Relaxed structures: SrYGa4

In SrYGa4, every Ga atom was replaced by Al, Cd, In or Sn. Each began in the structure of SrYGa4, and the atoms and the lattice relaxed within its symmetry.

SrYGa4 (I-4m2), relaxed in LDA (GPAW):
{"group": "I-4m2", "cell": {"a": 4.176, "c": 14.858}, "sites": [["Ga", "4e", 0, 0, 0.4143], ["Ga", "4f", 0, 0.5, 0.6695], ["Sr", "2a", 0, 0, 0], ["Y", "2c", 0, 0.5, 0.25]]}

SrYGa4 (I-4m2), relaxed in r2SCAN+SOC (our DFT code):
{"group": "I-4m2", "cell": {"a": 4.267, "c": 14.999}, "sites": [["Ga", "4e", 0, 0, 0.4138], ["Ga", "4f", 0, 0.5, 0.6694], ["Sr", "2a", 0, 0, 0], ["Y", "2c", 0, 0.5, 0.25]]}

SrYGa4 (I-4m2), relaxed in OFR2 (VASP):
{"group": "I-4m2", "cell": {"a": 4.226, "c": 14.88}, "sites": [["Ga", "4e", 0, 0, 0.4139], ["Ga", "4f", 0, 0.5, 0.6694], ["Sr", "2a", 0, 0, 0], ["Y", "2c", 0, 0.5, 0.25]]}

SrYAl4 (I-4m2), relaxed in PBEsol (our DFT code):
{"group": "I-4m2", "cell": {"a": 4.303, "c": 15.622}, "sites": [["Al", "4e", 0, 0, 0.4149], ["Al", "4f", 0, 0.5, 0.6702], ["Sr", "2a", 0, 0, 0], ["Y", "2c", 0, 0.5, 0.25]]}

SrYAl4 (I-4m2), relaxed in r2SCAN+SOC (our DFT code):
{"group": "I-4m2", "cell": {"a": 4.37, "c": 15.622}, "sites": [["Al", "4e", 0, 0, 0.4142], ["Al", "4f", 0, 0.5, 0.6698], ["Sr", "2a", 0, 0, 0], ["Y", "2c", 0, 0.5, 0.25]]}

SrYAl4 (I-4m2), relaxed in OFR2 (VASP):
{"group": "I-4m2", "cell": {"a": 4.337, "c": 15.544}, "sites": [["Al", "4e", 0, 0, 0.4143], ["Al", "4f", 0, 0.5, 0.6699], ["Sr", "2a", 0, 0, 0], ["Y", "2c", 0, 0.5, 0.25]]}

SrYAl4 (I-4m2), relaxed in HSE06 (our DFT code):
{"group": "I-4m2", "cell": {"a": 4.359, "c": 15.641}, "sites": [["Al", "4e", 0, 0, 0.4145], ["Al", "4f", 0, 0.5, 0.67], ["Sr", "2a", 0, 0, 0], ["Y", "2c", 0, 0.5, 0.25]]}

SrYAl4 (I-4m2), relaxed in LDA (SIESTA):
{"group": "I-4m2", "cell": {"a": 4.258, "c": 15.484}, "sites": [["Al", "4e", 0, 0, 0.4151], ["Al", "4f", 0, 0.5, 0.6702], ["Sr", "2a", 0, 0, 0], ["Y", "2c", 0, 0.5, 0.25]]}

SrYCd4 (I-4m2), unstable to distortion according to a learned potential, relaxed in PBEsol (our DFT code) (doubtful: two programs disagree under PBEsol):
{"group": "I-4m2", "cell": {"a": 4.287, "c": 17.805}, "sites": [["Cd", "4e", 0, 0, 0.4195], ["Cd", "4f", 0, 0.5, 0.6736], ["Sr", "2a", 0, 0, 0], ["Y", "2c", 0, 0.5, 0.25]]}

SrYCd4 (I-4m2), unstable to distortion according to a learned potential, relaxed in r2SCAN+SOC (our DFT code):
{"group": "I-4m2", "cell": {"a": 4.353, "c": 17.867}, "sites": [["Cd", "4e", 0, 0, 0.419], ["Cd", "4f", 0, 0.5, 0.6732], ["Sr", "2a", 0, 0, 0], ["Y", "2c", 0, 0.5, 0.25]]}

SrYCd4 (I-4m2), unstable to distortion according to a learned potential, relaxed in HSE06 (our DFT code):
{"group": "I-4m2", "cell": {"a": 4.39, "c": 18.025}, "sites": [["Cd", "4e", 0, 0, 0.4189], ["Cd", "4f", 0, 0.5, 0.6737], ["Sr", "2a", 0, 0, 0], ["Y", "2c", 0, 0.5, 0.25]]}

SrYCd4 (I-4m2), unstable to distortion according to a learned potential, relaxed in LDA (SIESTA):
{"group": "I-4m2", "cell": {"a": 4.228, "c": 17.557}, "sites": [["Cd", "4e", 0, 0, 0.4197], ["Cd", "4f", 0, 0.5, 0.6736], ["Sr", "2a", 0, 0, 0], ["Y", "2c", 0, 0.5, 0.25]]}

SrYIn4 (I-4m2), unstable to distortion according to a learned potential, relaxed in PBEsol (our DFT code) (doubtful: two programs disagree under PBEsol):
{"group": "I-4m2", "cell": {"a": 4.512, "c": 16.868}, "sites": [["In", "4e", 0, 0, 0.417], ["In", "4f", 0, 0.5, 0.6709], ["Sr", "2a", 0, 0, 0], ["Y", "2c", 0, 0.5, 0.25]]}

SrYIn4 (I-4m2), unstable to distortion according to a learned potential, relaxed in r2SCAN+SOC (our DFT code):
{"group": "I-4m2", "cell": {"a": 4.587, "c": 16.848}, "sites": [["In", "4e", 0, 0, 0.4163], ["In", "4f", 0, 0.5, 0.6703], ["Sr", "2a", 0, 0, 0], ["Y", "2c", 0, 0.5, 0.25]]}

SrYIn4 (I-4m2), unstable to distortion according to a learned potential, relaxed in OFR2 (VASP):
{"group": "I-4m2", "cell": {"a": 4.534, "c": 16.765}, "sites": [["In", "4e", 0, 0, 0.4166], ["In", "4f", 0, 0.5, 0.6705], ["Sr", "2a", 0, 0, 0], ["Y", "2c", 0, 0.5, 0.25]]}

SrYIn4 (I-4m2), unstable to distortion according to a learned potential, relaxed in HSE06 (our DFT code):
{"group": "I-4m2", "cell": {"a": 4.591, "c": 16.921}, "sites": [["In", "4e", 0, 0, 0.4164], ["In", "4f", 0, 0.5, 0.6704], ["Sr", "2a", 0, 0, 0], ["Y", "2c", 0, 0.5, 0.25]]}

SrYIn4 (I-4m2), unstable to distortion according to a learned potential, relaxed in LDA (SIESTA):
{"group": "I-4m2", "cell": {"a": 4.455, "c": 16.752}, "sites": [["In", "4e", 0, 0, 0.4174], ["In", "4f", 0, 0.5, 0.671], ["Sr", "2a", 0, 0, 0], ["Y", "2c", 0, 0.5, 0.25]]}

SrYSn4 (I-4m2), unstable to distortion according to a learned potential, relaxed in PBEsol (our DFT code) (doubtful: two programs disagree under PBEsol):
{"group": "I-4m2", "cell": {"a": 4.289, "c": 19.306}, "sites": [["Sn", "4e", 0, 0, 0.4179], ["Sn", "4f", 0, 0.5, 0.6767], ["Sr", "2a", 0, 0, 0], ["Y", "2c", 0, 0.5, 0.25]]}

SrYSn4 (I-4m2), unstable to distortion according to a learned potential, relaxed in LDA (GPAW):
{"group": "I-4m2", "cell": {"a": 4.234, "c": 19.083}, "sites": [["Sn", "4e", 0, 0, 0.4176], ["Sn", "4f", 0, 0.5, 0.6768], ["Sr", "2a", 0, 0, 0], ["Y", "2c", 0, 0.5, 0.25]]}

SrYSn4 (I-4m2), unstable to distortion according to a learned potential, relaxed in r2SCAN+SOC (our DFT code):
{"group": "I-4m2", "cell": {"a": 4.349, "c": 19.414}, "sites": [["Sn", "4e", 0, 0, 0.4161], ["Sn", "4f", 0, 0.5, 0.6769], ["Sr", "2a", 0, 0, 0], ["Y", "2c", 0, 0.5, 0.25]]}

SrYSn4 (I-4m2), unstable to distortion according to a learned potential, relaxed in OFR2 (VASP):
{"group": "I-4m2", "cell": {"a": 4.306, "c": 19.277}, "sites": [["Sn", "4e", 0, 0, 0.4171], ["Sn", "4f", 0, 0.5, 0.6767], ["Sr", "2a", 0, 0, 0], ["Y", "2c", 0, 0.5, 0.25]]}

SrYSn4 (I-4m2), unstable to distortion according to a learned potential, relaxed in HSE06 (our DFT code):
{"group": "I-4m2", "cell": {"a": 4.363, "c": 19.255}, "sites": [["Sn", "4e", 0, 0, 0.4167], ["Sn", "4f", 0, 0.5, 0.6763], ["Sr", "2a", 0, 0, 0], ["Y", "2c", 0, 0.5, 0.25]]}

SrYCd4 (I-4m2), held on the lattice of SrYGa4, relaxed in r2SCAN (our DFT code):
{"group": "I-4m2", "cell": {"a": 4.268, "c": 15.0}, "sites": [["Cd", "4e", 0, 0, 0.416], ["Cd", "4f", 0, 0.5, 0.6682], ["Sr", "2a", 0, 0, 0], ["Y", "2c", 0, 0.5, 0.25]]}

SrYCd4 (I-4m2), held on the lattice of SrYGa4, relaxed in PBEsol (our DFT code):
{"group": "I-4m2", "cell": {"a": 4.216, "c": 14.953}, "sites": [["Cd", "4e", 0, 0, 0.4165], ["Cd", "4f", 0, 0.5, 0.6685], ["Sr", "2a", 0, 0, 0], ["Y", "2c", 0, 0.5, 0.25]]}

SrYCd4 (I-4m2), held on the lattice of SrYGa4, relaxed in r2SCAN+SOC (our DFT code):
{"group": "I-4m2", "cell": {"a": 4.267, "c": 14.999}, "sites": [["Cd", "4e", 0, 0, 0.416], ["Cd", "4f", 0, 0.5, 0.6682], ["Sr", "2a", 0, 0, 0], ["Y", "2c", 0, 0.5, 0.25]]}

SrYCd4 (I-4m2), held on the lattice of SrYGa4, relaxed in OFR2 (VASP):
{"group": "I-4m2", "cell": {"a": 4.226, "c": 14.88}, "sites": [["Cd", "4e", 0, 0, 0.4162], ["Cd", "4f", 0, 0.5, 0.6682], ["Sr", "2a", 0, 0, 0], ["Y", "2c", 0, 0.5, 0.25]]}

SrYCd4 (I-4m2), held on the lattice of SrYGa4, relaxed in HSE06 (our DFT code):
{"group": "I-4m2", "cell": {"a": 4.282, "c": 15.087}, "sites": [["Cd", "4e", 0, 0, 0.4162], ["Cd", "4f", 0, 0.5, 0.6683], ["Sr", "2a", 0, 0, 0], ["Y", "2c", 0, 0.5, 0.25]]}

SrYCd4 (I-4m2), held on the lattice of SrYGa4, relaxed in LDA (SIESTA):
{"group": "I-4m2", "cell": {"a": 4.171, "c": 14.817}, "sites": [["Cd", "4e", 0, 0, 0.4167], ["Cd", "4f", 0, 0.5, 0.6685], ["Sr", "2a", 0, 0, 0], ["Y", "2c", 0, 0.5, 0.25]]}
